Relaxed structures: SrCa2Al

Films of SrCa2Al with (110) faces were cut to different thicknesses. Each has the bulk's composition, and bare surfaces. Indices refer to the conventional cell of the ordered crystal (P4mm). The in-plane lattice was held at the bulk's, and all atoms relaxed.

SrCa2Al (P4mm), relaxed in PBEsol:
{"group": "P4mm", "cell": {"a": 3.854, "c": 9.414}, "sites": [["Al", "1b", 0.5, 0.5, 0.2111], ["Ca", "1a", 0, 0, 0.3866], ["Ca", "1b", 0.5, 0.5, 0.6759], ["Sr", "1a", 0, 0, 0.999]]}

SrCa2Al (P4mm), relaxed in r2SCAN+rVV10:
{"group": "P4mm", "cell": {"a": 3.894, "c": 9.615}, "sites": [["Al", "1b", 0.5, 0.5, 0.2115], ["Ca", "1a", 0, 0, 0.3847], ["Ca", "1b", 0.5, 0.5, 0.6754], ["Sr", "1a", 0, 0, 0.0009]]}

The (110) surface of SrCa2Al (P4mm), 5.4 Å film, relaxed in r2SCAN:
8
Lattice="9.6724 0 0 0 5.5244 0 0 0 15.7247" pbc="T T F"
Sr 0.087 2.762 6.357
Ca 5.837 2.762 6.451
Ca 3.136 0 6.561
Al 7.65 0 6.796
Al 7.65 2.762 8.929
Ca 3.136 2.762 9.163
Ca 5.837 0 9.274
Sr 0.087 0 9.367

The (110) surface of SrCa2Al (P4mm), 5.4 Å film, relaxed in PBEsol:
8
Lattice="9.4147 0 0 0 5.4503 0 0 0 15.7247" pbc="T T F"
Sr 0.104 2.725 6.37
Ca 5.662 2.725 6.448
Ca 3.047 0 6.575
Al 7.45 0 6.838
Al 7.45 2.725 8.887
Ca 3.047 2.725 9.15
Ca 5.662 0 9.277
Sr 0.104 0 9.354

The (110) surface of SrCa2Al (P4mm), 5.4 Å film, relaxed in r2SCAN+rVV10:
8
Lattice="9.6151 0 0 0 5.5065 0 0 0 15.7247" pbc="T T F"
Sr 0.093 2.753 6.355
Ca 5.797 2.753 6.439
Ca 3.119 0 6.558
Al 7.601 0 6.804
Al 7.601 2.753 8.92
Ca 3.119 2.753 9.166
Ca 5.797 0 9.285
Sr 0.093 0 9.37

The (110) surface of SrCa2Al (P4mm), 8.2 Å film, relaxed in r2SCAN:
12
Lattice="9.6724 0 0 0 5.5244 0 0 0 18.4495" pbc="T T F"
Sr 9.629 2.762 6.285
Ca 3.233 0 6.475
Al 7.565 0 6.55
Ca 5.949 2.762 6.591
Sr 0.025 0 9.225
Ca 5.912 0 9.225
Ca 3.018 2.762 9.225
Al 7.765 2.762 9.225
Al 7.565 0 11.899
Ca 5.949 2.762 11.859
Ca 3.233 0 11.974
Sr 9.629 2.762 12.164

The (110) surface of SrCa2Al (P4mm), 8.2 Å film, relaxed in PBEsol:
12
Lattice="9.4147 0 0 0 5.4503 0 0 0 18.4495" pbc="T T F"
Sr 9.4 2.725 6.348
Ca 3.123 0 6.495
Al 7.385 0 6.62
Ca 5.77 2.725 6.598
Sr 0.059 0 9.225
Ca 5.718 0 9.225
Ca 2.955 2.725 9.225
Al 7.534 2.725 9.225
Al 7.385 0 11.829
Ca 5.77 2.725 11.852
Ca 3.123 0 11.954
Sr 9.4 2.725 12.102

The (110) surface of SrCa2Al (P4mm), 8.2 Å film, relaxed in r2SCAN+rVV10:
12
Lattice="9.6151 0 0 0 5.5065 0 0 0 18.4495" pbc="T T F"
Sr 9.581 2.753 6.29
Ca 3.211 0 6.462
Al 7.523 0 6.561
Ca 5.907 2.753 6.587
Sr 0.033 0 9.225
Ca 5.867 0 9.225
Ca 3.003 2.753 9.225
Al 7.714 2.753 9.225
Al 7.523 0 11.889
Ca 5.907 2.753 11.862
Ca 3.211 0 11.987
Sr 9.581 2.753 12.159

The (110) surface of SrCa2Al (P4mm), 10.9 Å film, relaxed in r2SCAN:
16
Lattice="9.6724 0 0 0 5.5244 0 0 0 21.1742" pbc="T T F"
Sr 0.024 2.762 6.275
Ca 3.249 0 6.51
Ca 5.878 2.762 6.559
Al 7.532 0 6.688
Al 7.743 2.762 9.042
Sr 0.032 0 9.203
Ca 3.041 2.762 9.17
Ca 5.919 0 9.345
Ca 5.919 2.762 11.829
Ca 3.041 0 12.004
Sr 0.032 2.762 11.971
Al 7.743 0 12.132
Al 7.532 2.762 14.487
Ca 5.878 0 14.615
Ca 3.249 2.762 14.665
Sr 0.024 0 14.899

The (110) surface of SrCa2Al (P4mm), 10.9 Å film, relaxed in PBEsol:
16
Lattice="9.4147 0 0 0 5.4503 0 0 0 21.1742" pbc="T T F"
Sr 0.033 2.725 6.328
Ca 3.148 0 6.549
Ca 5.71 2.725 6.587
Al 7.346 0 6.75
Al 7.535 2.725 9.069
Sr 0.06 0 9.223
Ca 2.96 2.725 9.177
Ca 5.735 0 9.356
Ca 5.735 2.725 11.818
Ca 2.96 0 11.997
Sr 0.06 2.725 11.951
Al 7.535 0 12.105
Al 7.346 2.725 14.424
Ca 5.71 0 14.588
Ca 3.148 2.725 14.625
Sr 0.033 0 14.846

The (110) surface of SrCa2Al (P4mm), 10.9 Å film, relaxed in r2SCAN+rVV10:
16
Lattice="9.6151 0 0 0 5.5065 0 0 0 21.1742" pbc="T T F"
Sr 0.031 2.753 6.28
Ca 3.229 0 6.506
Ca 5.839 2.753 6.557
Al 7.489 0 6.701
Al 7.696 2.753 9.043
Sr 0.038 0 9.209
Ca 3.022 2.753 9.169
Ca 5.876 0 9.35
Ca 5.876 2.753 11.824
Ca 3.022 0 12.005
Sr 0.038 2.753 11.965
Al 7.696 0 12.131
Al 7.489 2.753 14.473
Ca 5.839 0 14.617
Ca 3.229 2.753 14.669
Sr 0.031 0 14.894
